Relaxed structures: SnZnO2

One point defect at a time was put into SnZnO2: Zn interstitial; Sn interstitial. The perfect cell has 32 atoms. Its lattice was held, and the atoms relaxed.

SnZnO2 (Pm), relaxed in r2SCAN:
{"group": "Pm", "cell": {"a": 4.759, "b": 3.316, "c": 7.626, "beta": 93.24}, "sites": [["O", "1a", 0.3759, 0, 0.3952], ["O", "1a", 0.9195, 0, 0.9445], ["O", "1b", 0.8583, 0.5, 0.2271], ["O", "1b", 0.8781, 0.5, 0.6265], ["Sn", "1a", 0.1458, 0, 0.6905], ["Sn", "1b", 0.6441, 0.5, 0.9748], ["Zn", "1a", 0.0805, 0, 0.2169], ["Zn", "1b", 0.5978, 0.5, 0.4245]]}

A neutral Zn interstitial in SnZnO2 (Pm), 32-atom cell, relaxed in r2SCAN:
33
Lattice="-4.5247 6.6317 -1.4734 -4.5247 -6.6317 -1.4734 1.7576 0 8.5795" pbc="T T T"
Sn -6.753 -2.209 -1.853
O -5.835 -1.697 -0.011
Zn -4.701 -0.063 0.019
O -5.647 1.746 0.025
Zn -4.784 -3.393 0.184
Zn -4.517 3.328 0.393
O -1.306 1.548 1.429
O -1.191 -1.723 1.457
Zn -0.166 -0.034 1.678
O -3.985 -0.015 1.845
O -3.837 -6.606 1.919
O -3.915 -3.315 1.893
Zn -2.961 -1.646 2.319
O -4.058 3.297 2.335
Zn -2.887 -4.913 2.415
Zn -3.003 1.606 2.47
Zn -2.992 4.965 2.545
O -6.646 -1.58 2.801
O -6.756 1.703 2.81
Sn -5.733 0.083 3.57
O -2.222 -1.503 4.224
O -2.015 1.642 4.178
Zn -3.813 -0.747 5.113
Sn -0.966 0.099 5.122
Sn -1.238 3.336 5.137
Sn -1.309 -3.242 5.26
O -3.085 3.355 6.297
O -2.801 0.288 6.541
O -3.197 -3.429 6.635
Sn -4.331 1.719 6.557
O -2.819 6.551 6.621
Sn 0.214 -1.63 7.943
Sn 0.183 1.471 7.903

A neutral Zn interstitial in SnZnO2 (Pm), 32-atom cell, relaxed in PBEsol:
33
Lattice="-4.5287 6.6774 -1.4167 -4.5287 -6.6774 -1.4167 1.7137 0 8.3886" pbc="T T T"
Sn -6.8 -2.23 -1.767
Zn -4.758 -0.071 0.048
O -5.884 -1.707 0.079
O -5.717 1.741 0.055
Zn -4.829 -3.419 0.211
Zn -4.598 3.35 0.342
O -1.227 -1.722 1.387
O -1.343 1.569 1.371
Zn -0.213 -0.025 1.634
O -4.002 -0.023 1.827
O -3.864 -6.652 1.908
O -3.956 -3.336 1.904
Zn -2.979 -1.659 2.25
O -4.094 3.311 2.276
Zn -2.929 -4.951 2.389
Zn -3.035 1.624 2.397
Zn -3.053 4.988 2.527
O -6.79 -1.585 2.882
Sn -5.742 0.086 3.554
O -2.228 -1.532 4.138
O -2.071 1.665 4.118
O -2.337 -4.967 4.276
Zn -3.801 -0.818 5.046
Sn -0.98 0.105 5.014
Sn -1.231 3.36 5.046
O -7.317 -0.042 5.132
Sn -1.314 -3.264 5.179
O -3.057 3.345 6.283
Sn -4.35 1.713 6.362
O -3.189 -3.386 6.542
O -2.81 0.258 6.456
Sn 0.279 -1.625 7.639
Sn 0.241 1.527 7.613

A neutral Sn interstitial in SnZnO2 (Pm), 32-atom cell, relaxed in r2SCAN (doubtful: the result may have an error that comes from the set-up or the analysis):
33
Lattice="-4.5247 6.6317 -1.4734 -4.5247 -6.6317 -1.4734 1.7576 0 8.5795" pbc="T T T"
Sn -6.737 -1.047 -1.904
Sn -2.203 1.16 -0.438
Zn -4.764 -3.264 -0.041
O -5.763 -1.492 -0.047
O -5.797 1.709 -0.026
Zn -4.717 3.367 0.192
Zn -4.606 0.084 0.301
O -1.238 1.596 1.425
O -1.272 -1.606 1.452
O -4.059 -3.269 1.831
Zn -0.087 0.021 1.782
O -3.697 3.366 1.783
O -4.083 0.017 2.235
Zn -2.983 -4.913 2.441
Zn -2.988 -1.623 2.436
Zn -2.972 1.643 2.445
Zn -2.972 5.087 2.448
O -6.697 -1.598 2.757
O 0.441 0.082 3.713
Sn -5.386 3.361 3.7
Sn -5.9 0.135 3.76
O -2.176 1.693 4.232
O -2.186 -4.741 4.278
O -2.211 -1.809 4.283
Sn -1.191 3.363 4.79
Sn -1.384 -0.044 5.236
Sn -3.963 -3.25 5.434
O -3.277 0.106 6.328
Sn -4.297 1.883 6.428
O -2.696 3.368 6.642
O -2.367 -3.263 6.684
O 1.248 -0.004 7.794
Sn 0.225 -1.776 7.905

A neutral Sn interstitial in SnZnO2 (Pm), 32-atom cell, relaxed in PBEsol (doubtful: the result may have an error that comes from the set-up or the analysis):
33
Lattice="-4.5287 6.6774 -1.4167 -4.5287 -6.6774 -1.4167 1.7137 0 8.3886" pbc="T T T"
Sn -6.734 -1.113 -1.862
Sn -2.205 1.215 -0.446
Zn -4.796 -3.288 0.021
O -5.816 -1.54 0.024
O -5.842 1.727 -0.015
Zn -4.653 0.082 0.222
Zn -4.775 3.389 0.21
O -1.313 -1.626 1.402
O -1.287 1.642 1.441
Zn -0.124 0.02 1.639
O -4.06 -3.288 1.824
O -3.764 3.389 1.809
O -4.121 0.01 2.155
Zn -3.034 -4.938 2.357
Zn -3.034 -1.638 2.356
Zn -3.016 1.629 2.414
Zn -3.016 5.149 2.414
O -6.845 -1.588 2.823
O 0.407 0.091 3.573
Sn -5.32 3.389 3.625
Sn -5.916 0.164 3.717
O -2.258 -4.721 4.215
O -2.26 -1.857 4.215
O -2.316 1.689 4.24
Sn -1.27 3.389 4.76
Sn -1.388 -0.063 5.134
Sn -3.831 -3.287 5.298
Sn -4.28 1.857 6.218
O -3.257 0.048 6.332
O -2.308 -3.288 6.646
O -2.707 3.389 6.557
Sn 0.249 -1.755 7.635
O 1.272 0.054 7.748
